Relaxed structures: BaLaTe2

In BaLaTe2, one Te atom in 14 was replaced by P or Se. All runs used one cell of 28 atoms, in which the atoms and the lattice relaxed.

BaLaTe2 (R-3m), relaxed in r2SCAN+SOC (our DFT code):
{"group": "R-3m", "cell": {"a": 4.725, "c": 23.788}, "sites": [["Ba", "3a", 0, 0, 0], ["La", "3b", 0, 0, 0.5], ["Te", "6c", 0, 0, 0.2434]]}

BaLaTe2 (R-3m), relaxed in HSE12s (our DFT code):
{"group": "R-3m", "cell": {"a": 4.701, "c": 23.746}, "sites": [["Ba", "3a", 0, 0, 0], ["La", "3b", 0, 0, 0.5], ["Te", "6c", 0, 0, 0.2435]]}

BaLaTe2 (R-3m), relaxed in HSE06 (our DFT code):
{"group": "R-3m", "cell": {"a": 4.697, "c": 23.732}, "sites": [["Ba", "3a", 0, 0, 0], ["La", "3b", 0, 0, 0.5], ["Te", "6c", 0, 0, 0.2434]]}

BaLaTe2 (R-3m), relaxed in vdW-DF (SIESTA):
{"group": "R-3m", "cell": {"a": 4.804, "c": 24.111}, "sites": [["Ba", "3a", 0, 0, 0], ["La", "3b", 0, 0, 0.5], ["Te", "6c", 0, 0, 0.2441]]}

P substituting for Te in BaLaTe2 (R-3m), 1 in 14, relaxed in r2SCAN (our DFT code):
{"group": "R3", "cell": {"a": 12.471, "c": 23.63}, "sites": [["Ba", "3a", 0, 0, 0.9994], ["Ba", "9b", 0.0435, 0.2245, 0.6709], ["Ba", "9b", 0.1425, 0.7151, 0.9997], ["La", "3a", 0, 0, 0.5006], ["La", "9b", 0.048, 0.2393, 0.1668], ["La", "9b", 0.1575, 0.7092, 0.4952], ["P", "3a", 0, 0, 0.7606], ["Te", "3a", 0, 0, 0.2432], ["Te", "9b", 0.0437, 0.2391, 0.9114], ["Te", "9b", 0.049, 0.2383, 0.4233], ["Te", "9b", 0.1376, 0.7095, 0.2415], ["Te", "9b", 0.1436, 0.7153, 0.7566]]}

P substituting for Te in BaLaTe2 (R-3m), 1 in 14, relaxed in PBEsol (our DFT code):
{"group": "R3", "cell": {"a": 12.254, "c": 23.255}, "sites": [["Ba", "3a", 0, 0, 0.9994], ["Ba", "9b", 0.043, 0.2243, 0.6707], ["Ba", "9b", 0.1427, 0.7153, 0.9998], ["La", "3a", 0, 0, 0.5007], ["La", "9b", 0.0485, 0.2393, 0.1667], ["La", "9b", 0.1563, 0.709, 0.4955], ["P", "3a", 0, 0, 0.7605], ["Te", "3a", 0, 0, 0.2433], ["Te", "9b", 0.0434, 0.2393, 0.9115], ["Te", "9b", 0.0492, 0.2384, 0.4234], ["Te", "9b", 0.1365, 0.7088, 0.2414], ["Te", "9b", 0.1438, 0.7156, 0.7564]]}

P substituting for Te in BaLaTe2 (R-3m), 1 in 14, relaxed in r2SCAN+SOC (our DFT code):
{"group": "R3", "cell": {"a": 12.47, "c": 23.623}, "sites": [["Ba", "3a", 0, 0, 0.0006], ["Ba", "9b", 0.0484, 0.8092, 0.667], ["Ba", "9b", 0.1524, 0.4422, 0.9958], ["La", "3a", 0, 0, 0.4994], ["La", "9b", 0.0425, 0.8242, 0.1714], ["La", "9b", 0.142, 0.4274, 0.4999], ["P", "3a", 0, 0, 0.2394], ["Te", "3a", 0, 0, 0.7567], ["Te", "9b", 0.0429, 0.8042, 0.4252], ["Te", "9b", 0.0486, 0.8102, 0.91], ["Te", "9b", 0.1379, 0.4275, 0.7552], ["Te", "9b", 0.144, 0.4283, 0.2434]]}

P substituting for Te in BaLaTe2 (R-3m), 1 in 14, relaxed in HSE06 (our DFT code):
{"group": "R3", "cell": {"a": 12.404, "c": 23.564}, "sites": [["Ba", "3a", 0, 0, 0.0008], ["Ba", "9b", 0.0484, 0.8091, 0.667], ["Ba", "9b", 0.1526, 0.4423, 0.9955], ["La", "3a", 0, 0, 0.4992], ["La", "9b", 0.0425, 0.8251, 0.1716], ["La", "9b", 0.1413, 0.4275, 0.4999], ["P", "3a", 0, 0, 0.2402], ["Te", "3a", 0, 0, 0.7567], ["Te", "9b", 0.0429, 0.8041, 0.4253], ["Te", "9b", 0.0482, 0.8101, 0.91], ["Te", "9b", 0.138, 0.4275, 0.755], ["Te", "9b", 0.1443, 0.4286, 0.2434]]}

P substituting for Te in BaLaTe2 (R-3m), 1 in 14, relaxed in vdW-DF (SIESTA):
{"group": "R3", "cell": {"a": 12.682, "c": 23.93}, "sites": [["Ba", "3a", 0, 0, 0.9989], ["Ba", "9b", 0.0433, 0.2232, 0.6715], ["Ba", "9b", 0.142, 0.7149, 0.9997], ["La", "3a", 0, 0, 0.5012], ["La", "9b", 0.0467, 0.2399, 0.1669], ["La", "9b", 0.1602, 0.7084, 0.4946], ["P", "3a", 0, 0, 0.7584], ["Te", "3a", 0, 0, 0.2439], ["Te", "9b", 0.0432, 0.2391, 0.9125], ["Te", "9b", 0.0491, 0.2379, 0.4227], ["Te", "9b", 0.1369, 0.7094, 0.2418], ["Te", "9b", 0.1434, 0.7146, 0.7562]]}

Se substituting for Te in BaLaTe2 (R-3m), 1 in 14, relaxed in r2SCAN (our DFT code):
{"group": "R3", "cell": {"a": 12.452, "c": 23.689}, "sites": [["Ba", "3a", 0, 0, 0.0002], ["Ba", "9b", 0.0487, 0.8098, 0.6668], ["Ba", "9b", 0.1484, 0.437, 0.9977], ["La", "3a", 0, 0, 0.4999], ["La", "9b", 0.0445, 0.8166, 0.1686], ["La", "9b", 0.1425, 0.4276, 0.5002], ["Se", "3a", 0, 0, 0.2418], ["Te", "3a", 0, 0, 0.7568], ["Te", "9b", 0.0442, 0.8058, 0.4243], ["Te", "9b", 0.049, 0.8098, 0.9102], ["Te", "9b", 0.1395, 0.4282, 0.7558], ["Te", "9b", 0.1436, 0.4275, 0.2434]]}

Se substituting for Te in BaLaTe2 (R-3m), 1 in 14, relaxed in PBEsol (our DFT code):
{"group": "R3", "cell": {"a": 12.232, "c": 23.325}, "sites": [["Ba", "3a", 0, 0, 0.0003], ["Ba", "9b", 0.0489, 0.8099, 0.6668], ["Ba", "9b", 0.1484, 0.4374, 0.9978], ["La", "3a", 0, 0, 0.4998], ["La", "9b", 0.0441, 0.8163, 0.1687], ["La", "9b", 0.1428, 0.4276, 0.5002], ["Se", "3a", 0, 0, 0.2419], ["Te", "3a", 0, 0, 0.7567], ["Te", "9b", 0.0438, 0.8052, 0.4243], ["Te", "9b", 0.0492, 0.81, 0.9104], ["Te", "9b", 0.139, 0.4279, 0.7556], ["Te", "9b", 0.1438, 0.4276, 0.2434]]}

Se substituting for Te in BaLaTe2 (R-3m), 1 in 14, relaxed in r2SCAN+SOC (our DFT code):
{"group": "R3", "cell": {"a": 12.45, "c": 23.685}, "sites": [["Ba", "3a", 0, 0, 0.9998], ["Ba", "9b", 0.0447, 0.2297, 0.669], ["Ba", "9b", 0.1431, 0.7154, 0.9998], ["La", "3a", 0, 0, 0.5001], ["La", "9b", 0.0482, 0.2391, 0.1665], ["La", "9b", 0.1499, 0.7111, 0.498], ["Se", "3a", 0, 0, 0.7581], ["Te", "3a", 0, 0, 0.2432], ["Te", "9b", 0.0446, 0.2385, 0.9109], ["Te", "9b", 0.0495, 0.2391, 0.4232], ["Te", "9b", 0.1392, 0.7109, 0.2424], ["Te", "9b", 0.1431, 0.7157, 0.7564]]}

Se substituting for Te in BaLaTe2 (R-3m), 1 in 14, relaxed in HSE12s (our DFT code):
{"group": "R3", "cell": {"a": 12.391, "c": 23.639}, "sites": [["Ba", "3a", 0, 0, 0.0003], ["Ba", "9b", 0.0487, 0.8097, 0.6668], ["Ba", "9b", 0.1483, 0.4369, 0.9976], ["La", "3a", 0, 0, 0.4998], ["La", "9b", 0.0444, 0.8171, 0.1687], ["La", "9b", 0.1422, 0.4276, 0.5002], ["Se", "3a", 0, 0, 0.2422], ["Te", "3a", 0, 0, 0.7567], ["Te", "9b", 0.0441, 0.8057, 0.4242], ["Te", "9b", 0.0489, 0.8098, 0.9104], ["Te", "9b", 0.1394, 0.4281, 0.7555], ["Te", "9b", 0.1438, 0.4276, 0.2436]]}

Se substituting for Te in BaLaTe2 (R-3m), 1 in 14, relaxed in HSE06 (our DFT code):
{"group": "R3", "cell": {"a": 12.38, "c": 23.627}, "sites": [["Ba", "3a", 0, 0, 0.9996], ["Ba", "9b", 0.0448, 0.2298, 0.6691], ["Ba", "9b", 0.143, 0.7154, 0.9998], ["La", "3a", 0, 0, 0.5002], ["La", "9b", 0.0478, 0.2391, 0.1665], ["La", "9b", 0.1507, 0.7111, 0.498], ["Se", "3a", 0, 0, 0.7577], ["Te", "3a", 0, 0, 0.2432], ["Te", "9b", 0.0447, 0.2387, 0.9111], ["Te", "9b", 0.0495, 0.239, 0.4232], ["Te", "9b", 0.139, 0.7108, 0.2423], ["Te", "9b", 0.1431, 0.7155, 0.7564]]}

Se substituting for Te in BaLaTe2 (R-3m), 1 in 14, relaxed in vdW-DF (SIESTA):
{"group": "R3", "cell": {"a": 12.665, "c": 24.002}, "sites": [["Ba", "3a", 0, 0, 0.0003], ["Ba", "9b", 0.0486, 0.8097, 0.6669], ["Ba", "9b", 0.1483, 0.4366, 0.9977], ["La", "3a", 0, 0, 0.4998], ["La", "9b", 0.0442, 0.8174, 0.1686], ["La", "9b", 0.1417, 0.4276, 0.5001], ["Se", "3a", 0, 0, 0.2437], ["Te", "3a", 0, 0, 0.7561], ["Te", "9b", 0.0444, 0.8059, 0.4236], ["Te", "9b", 0.0484, 0.8095, 0.9109], ["Te", "9b", 0.1394, 0.4283, 0.7547], ["Te", "9b", 0.1437, 0.4276, 0.2442]]}
